Relaxed structures: Rb2TiBr4I2

Films of Rb2TiBr4I2 were cut with (001) or (110) faces. Each has the bulk's composition, and bare surfaces. Indices refer to the conventional cell of the ordered crystal (C2/m). The in-plane lattice was held at the bulk's, and all atoms relaxed.

Rb2TiBr4I2 (C2/m), relaxed in HSE06 (VASP):
{"group": "C2/m", "cell": {"a": 13.593, "b": 7.714, "c": 7.755, "beta": 124.34}, "sites": [["Br", "8j", 0.0129, 0.2283, 0.7862], ["I", "4i", 0.2467, 0, 0.2735], ["Rb", "4i", 0.2487, 0.5, 0.2321], ["Ti", "2a", 0, 0, 0]]}

Rb2TiBr4I2 (C2/m), relaxed in r2SCAN (VASP):
{"group": "C2/m", "cell": {"a": 13.467, "b": 7.634, "c": 7.666, "beta": 124.45}, "sites": [["Br", "8j", 0.0119, 0.2321, 0.7812], ["I", "4i", 0.2492, 0.5, 0.7232], ["Rb", "4i", 0.2493, 0.5, 0.2327], ["Ti", "2a", 0, 0, 0]]}

Rb2TiBr4I2 (C2/m), relaxed in LDA (SIESTA):
{"group": "C2/m", "cell": {"a": 12.968, "b": 7.293, "c": 7.339, "beta": 124.44}, "sites": [["Br", "8j", 0.0136, 0.2399, 0.2516], ["I", "4i", 0.243, 0.5, 0.7761], ["Rb", "4i", 0.2493, 0, 0.728], ["Ti", "2a", 0, 0, 0]]}

The (001) surface of Rb2TiBr4I2 (C2/m), 12.4 Å film, relaxed in HSE06 (VASP):
18
Lattice="7.7125 0 0 -3.8563 6.7948 0 0 0 22.7422" pbc="T T F"
I 3.856 0.303 6.331
Br 2.076 3.551 6.804
Br 5.637 3.551 6.804
Rb 0 0.113 6.951
Ti 3.856 2.406 8.099
Br 2.112 1.285 9.515
Br 5.601 1.285 9.515
Rb 0 4.798 9.668
I 3.856 4.535 9.926
I 0 2.669 12.816
Rb 3.856 2.405 13.074
Br -1.745 5.918 13.227
Br 1.745 5.918 13.227
Ti 0 4.797 14.643
Rb 0 0.295 15.792
Br -1.781 3.653 15.938
Br 1.781 3.653 15.938
I 3.856 0.106 16.411

The (001) surface of Rb2TiBr4I2 (C2/m), 12.4 Å film, relaxed in PBEsol (VASP):
18
Lattice="7.5033 0 0 -3.7516 6.613 0 0 0 22.7422" pbc="T T F"
I 3.752 0.208 6.459
Br 1.969 3.445 6.904
Br 5.535 3.445 6.904
Rb 0 0.122 7.053
Ti 3.752 2.315 8.21
Br 2.013 1.224 9.641
Br 5.49 1.224 9.641
Rb 0 4.654 9.712
I 3.752 4.471 9.996
I 0 2.54 12.747
Rb 3.752 2.357 13.03
Br -1.738 5.787 13.101
Br 1.738 5.787 13.101
Ti 0 4.695 14.532
Rb 0 0.276 15.69
Br -1.783 3.566 15.839
Br 1.783 3.566 15.839
I 3.752 0.189 16.283

The (001) surface of Rb2TiBr4I2 (C2/m), 12.4 Å film, relaxed in r2SCAN (VASP):
18
Lattice="7.6338 0 0 -3.8169 6.7347 0 0 0 22.7422" pbc="T T F"
I 3.817 0.246 6.382
Br 2.021 3.51 6.843
Br 5.613 3.51 6.843
Rb 0 0.13 6.981
Ti 3.817 2.371 8.155
Br 2.064 1.256 9.587
Br 5.57 1.256 9.587
Rb 0 4.75 9.689
I 3.817 4.533 9.965
I 0 2.607 12.777
Rb 3.817 2.39 13.053
Br -1.753 5.884 13.156
Br 1.753 5.884 13.156
Ti 0 4.769 14.587
Rb 0 0.275 15.761
Br -1.796 3.63 15.899
Br 1.796 3.63 15.899
I 3.817 0.159 16.361

The (001) surface of Rb2TiBr4I2 (C2/m), 12.4 Å film, relaxed in LDA (SIESTA):
18
Lattice="7.2926 0 0 -3.6463 6.4843 0 0 0 22.7422" pbc="T T F"
I 3.646 0.167 6.549
Br -1.866 3.381 7.007
Br 1.866 3.381 7.007
Rb 0 0.12 7.151
Ti 3.646 2.264 8.306
Br 1.923 1.176 9.733
Br 5.37 1.176 9.733
Rb 0 4.58 9.752
I 3.646 4.411 10.076
I 0 2.463 12.667
Rb 3.646 2.294 12.99
Br -1.723 5.698 13.009
Br 1.723 5.698 13.009
Ti 0 4.611 14.436
Rb 0 0.27 15.591
Br -1.78 3.494 15.735
Br 1.78 3.494 15.735
I 3.646 0.223 16.193

The (110) surface of Rb2TiBr4I2 (C2/m), 12.4 Å film, relaxed in HSE06 (VASP):
18
Lattice="7.7707 0.0173 0 -3.8469 6.8001 0 0 0 22.3101" pbc="T T F"
I 3.881 0.349 6.127
Br 5.76 3.544 6.605
Br 2.2 3.655 6.577
Rb 0.012 0.151 6.759
Ti 3.932 2.457 7.886
Br 5.633 1.288 9.318
Br 2.141 1.388 9.288
Rb 0.074 4.85 9.451
I 3.981 4.588 9.712
I -0.01 2.722 12.598
Rb 3.897 2.46 12.859
Br 1.83 5.921 13.022
Br -1.661 6.021 12.992
Ti 0.039 4.853 14.424
Rb 0.035 0.341 15.551
Br 1.772 3.655 15.733
Br -1.789 3.765 15.705
I 3.938 0.16 16.183

The (110) surface of Rb2TiBr4I2 (C2/m), 12.4 Å film, relaxed in PBEsol (VASP):
18
Lattice="7.5476 -0.0003 0 -3.7515 6.6131 0 0 0 22.3101" pbc="T T F"
I 3.792 0.266 6.243
Br -1.93 3.481 6.698
Br 2.048 3.524 6.69
Rb 0.026 0.173 6.849
Ti 3.815 2.369 7.996
Br 2.059 1.292 9.421
Br 5.537 1.252 9.429
Rb 0.055 4.704 9.5
I 3.837 4.519 9.787
I 0.005 2.572 12.524
Rb 3.787 2.387 12.81
Br -1.696 5.839 12.881
Br 1.783 5.799 12.889
Ti 0.026 4.722 14.314
Rb 0.019 0.305 15.461
Br -1.777 3.61 15.612
Br 1.794 3.567 15.62
I 3.801 0.212 16.067

The (110) surface of Rb2TiBr4I2 (C2/m), 12.4 Å film, relaxed in r2SCAN (VASP):
18
Lattice="7.6696 0.0015 0 -3.8105 6.7383 0 0 0 22.3101" pbc="T T F"
I 3.847 0.297 6.17
Br -1.969 3.53 6.637
Br 2.106 3.593 6.621
Rb 0.022 0.184 6.775
Ti 3.877 2.424 7.939
Br 2.098 1.336 9.364
Br 5.604 1.278 9.379
Rb 0.059 4.8 9.477
I 3.906 4.584 9.751
I 0 2.643 12.559
Rb 3.846 2.427 12.833
Br -1.699 5.948 12.931
Br 1.807 5.891 12.947
Ti 0.029 4.803 14.371
Rb 0.025 0.303 15.535
Br 1.799 3.634 15.689
Br -1.795 3.696 15.673
I 3.869 0.192 16.14

The (110) surface of Rb2TiBr4I2 (C2/m), 12.4 Å film, relaxed in LDA (SIESTA):
18
Lattice="7.342 -0.0134 0 -3.6608 6.4761 0 0 0 22.3101" pbc="T T F"
I 3.725 0.203 6.341
Br 1.89 3.384 6.804
Br -1.885 3.459 6.788
Rb 0.044 0.18 6.946
Ti 3.699 2.298 8.094
Br 1.995 1.191 9.534
Br 5.444 1.235 9.513
Rb 0.021 4.6 9.539
I 3.677 4.449 9.859
I 0.048 2.481 12.451
Rb 3.704 2.33 12.771
Br -1.72 5.695 12.798
Br 1.73 5.739 12.776
Ti 0.025 4.632 14.216
Rb -0.001 0.287 15.364
Br -1.733 3.485 15.522
Br 1.834 3.546 15.506
I 3.661 0.251 15.969
